Computed properties of Pt2Mo2SeTe7 (Pm)

This crystal was modelled from W2Mo2SeTe7 (Pm; itself made from WTe2 by substitution) by replacing W by Pt.

We optimised the atoms and lattice with plane-wave r2SCAN+rVV10 in our DFT code, keeping the symmetry. We then ran PBEsol (VASP) on the result. For comparison we relaxed it with rVV10 (our DFT code).

Computing times, on virtual CPUs of a shared Intel Xeon (Granite Rapids) server
Method | k-points | One run
r2SCAN+rVV10 (our DFT code) | 5×8×2 | 4.3 min on 2 CPUs
r2SCAN+rVV10 (VASP) | 5×8×2 | not given
rVV10 (our DFT code) | 5×8×2 | 2.7 min on 2 CPUs
PBEsol (VASP) | 5×8×2 | not given
r2SCAN+SOC (our DFT code) | 5×8×2 | 14 min on 4 CPUs
One run is the wall time to compute the 12-atom cell from scratch, at fixed geometry with those k-points, plus any analysis of its bands, orbitals and charges, which differs between methods.

The cell's proportions changed by 27% as it relaxed. A machine-learned potential finds that this structure, once disturbed, distorts and gains at least 7 meV per atom. The density of states is a broadened average over interpolated bands, and can be 20% or more from the value at the Fermi level itself.

The crystal is monoclinic (Pm). Its primitive cell in fractional coordinates:
a, b, c = 6.571, 3.742, 12.746 Å; α, β, γ = 90°, 80.88°, 90°
Se 0.6415 0 0.1186
Mo 0.9166 0.5 0.5079
Mo 0.56 0 0.494
Te 0.8887 0.5 0.8953
Te 0.1946 0 0.3942
Te 0.7027 0.5 0.3455
Te 0.3696 0 0.8998
Te 0.7737 0 0.6563
Te 0.149 0.5 0.1379
Te 0.2818 0.5 0.6095
Pt 0.0061 0 0.0199
Pt 0.5159 0.5 0.0117

Property | r2SCAN+rVV10 | rVV10 | PBEsol
Formation energy (eV/atom) | −0.293 | −0.192 | n/a
Volume per atom (Å³) | 25.79 | 26.76 | n/a
Density of states within 0.4 eV of E_F (states/eV per atom) | 0.37 | 0.47 | 0.45

It has no band gap in r2SCAN+rVV10, and the states at the Fermi level are mainly Te p and Mo d.